Relaxed structures: SrTiO3

A uniaxial stress strained SrTiO3 along [110]. Positive strain is tensile. The atoms and the rest of the lattice relaxed, so that the only stress is the imposed one.

SrTiO3 (Pm-3m), -0.8% uniaxial strain along [110], relaxed in PBEsol (Quantum ESPRESSO):
{"group": "Cmmm", "cell": {"a": 5.461, "b": 5.516, "c": 3.9}, "sites": [["O", "2b", 0, 0.5, 0], ["O", "4f", 0.25, 0.25, 0.5], ["Sr", "2a", 0, 0, 0], ["Ti", "2c", 0, 0.5, 0.5]]}

SrTiO3 (Pm-3m), +0.8% uniaxial strain along [110], relaxed in PBEsol (Quantum ESPRESSO):
{"group": "Cmmm", "cell": {"a": 5.494, "b": 5.55, "c": 3.886}, "sites": [["O", "2b", 0, 0.5, 0], ["O", "4f", 0.25, 0.25, 0.5], ["Sr", "2a", 0, 0, 0], ["Ti", "2c", 0, 0.5, 0.5]]}

SrTiO3 (Pm-3m), +1.6% uniaxial strain along [110], relaxed in PBEsol (Quantum ESPRESSO):
{"group": "Cmmm", "cell": {"a": 5.482, "b": 5.594, "c": 3.879}, "sites": [["O", "2b", 0, 0.5, 0], ["O", "4f", 0.25, 0.25, 0.5], ["Sr", "2a", 0, 0, 0], ["Ti", "2c", 0, 0.5, 0.5]]}

SrTiO3 (Pm-3m), +1.6% uniaxial strain along [110], other dimensions held, relaxed in PBEsol (Quantum ESPRESSO):
{"group": "Cmmm", "cell": {"a": 5.505, "b": 5.594, "c": 3.893}, "sites": [["O", "2b", 0, 0.5, 0], ["O", "4f", 0.25, 0.25, 0.5], ["Sr", "2a", 0, 0, 0], ["Ti", "2c", 0, 0.5, 0.5]]}
